Relaxed structures: HfAl3

Films of HfAl3 with (111) faces were cut to different thicknesses. Each has the bulk's composition, and bare surfaces. The in-plane lattice was held at the bulk's, and all atoms relaxed.

The (111) surface of HfAl3 (Pm-3m), 7.0 Å film, relaxed in PBEsol (VASP):
12
Lattice="5.7358 0 0 -2.8679 4.9673 0 0 0 17.6834" pbc="T T F"
Al 0 1.651 6.313
Al -1.438 4.142 6.313
Al 1.438 4.142 6.313
Hf 2.868 1.656 6.632
Al 1.434 0.828 8.842
Al 4.302 0.828 8.842
Hf 0 3.312 8.842
Al 2.868 3.312 8.842
Hf 0 0 11.051
Al 2.868 0.005 11.371
Al 1.438 2.481 11.371
Al 4.297 2.481 11.371

The (111) surface of HfAl3 (Pm-3m), 11.7 Å film, relaxed in PBEsol (VASP):
20
Lattice="5.7358 0 0 -2.8679 4.9673 0 0 0 22.3667" pbc="T T F"
Al 0 1.654 6.295
Al -1.436 4.141 6.295
Al 1.436 4.141 6.295
Hf 2.868 1.656 6.621
Al 1.414 0.816 8.811
Al 4.322 0.816 8.811
Al 2.868 3.335 8.811
Hf 0 3.312 8.875
Hf 0 0 11.183
Al 2.868 0 11.183
Al -1.434 2.484 11.183
Al 1.434 2.484 11.183
Hf 2.868 1.656 13.491
Al 0 1.633 13.556
Al -1.454 4.151 13.556
Al 1.454 4.151 13.556
Hf 0 3.312 15.746
Al 1.432 0.827 16.072
Al 4.304 0.827 16.072
Al 2.868 3.314 16.072

The (111) surface of HfAl3 (Pm-3m), 16.4 Å film, relaxed in PBEsol (VASP):
28
Lattice="5.7358 0 0 -2.8679 4.9673 0 0 0 27.0501" pbc="T T F"
Al 0 1.654 6.319
Al -1.436 4.14 6.319
Al 1.436 4.14 6.319
Hf 2.868 1.656 6.636
Al 1.414 0.816 8.823
Al 4.322 0.816 8.823
Al 2.868 3.335 8.823
Hf 0 3.312 8.884
Hf 0 0 11.18
Al -1.428 2.487 11.19
Al 1.428 2.487 11.19
Al 0 4.961 11.19
Al 0 1.656 13.525
Hf 2.868 1.656 13.525
Al -1.434 4.139 13.525
Al 1.434 4.139 13.525
Al 1.428 0.825 15.86
Al 4.307 0.825 15.86
Hf 0 3.312 15.87
Al 2.868 3.318 15.86
Hf 0 0 18.166
Al -1.414 2.495 18.227
Al 1.414 2.495 18.227
Al 0 4.944 18.227
Hf 2.868 1.656 20.414
Al 0 1.658 20.732
Al -1.432 4.138 20.732
Al 1.432 4.138 20.732

The (111) surface of HfAl3 (Pm-3m), 21.1 Å film, relaxed in PBEsol (VASP):
36
Lattice="5.7358 0 0 -2.8679 4.9673 0 0 0 31.7334" pbc="T T F"
Al 0 1.655 6.324
Al -1.435 4.14 6.324
Al 1.435 4.14 6.324
Hf 2.868 1.656 6.638
Al 1.414 0.816 8.819
Al 4.322 0.816 8.819
Al 2.868 3.335 8.819
Hf 0 3.312 8.893
Hf 0 0 11.178
Al -1.427 2.487 11.195
Al 1.427 2.487 11.195
Al 0 4.96 11.195
Al 0 1.652 13.532
Hf 2.868 1.656 13.534
Al -1.438 4.141 13.532
Al 1.438 4.141 13.532
Al 1.434 0.828 15.867
Al 4.302 0.828 15.867
Hf 0 3.312 15.867
Al 2.868 3.312 15.867
Hf 0 0 18.2
Al 2.868 0.004 18.201
Al 1.438 2.482 18.201
Al 4.298 2.482 18.201
Al 0 1.663 20.539
Al -1.427 4.136 20.539
Al 1.427 4.136 20.539
Hf 2.868 1.656 20.555
Hf 0 3.312 22.84
Al 1.454 0.839 22.914
Al 4.282 0.839 22.914
Al 2.868 3.288 22.914
Hf 0 0 25.096
Al 2.868 0.001 25.41
Al 1.435 2.483 25.41
Al 4.301 2.483 25.41
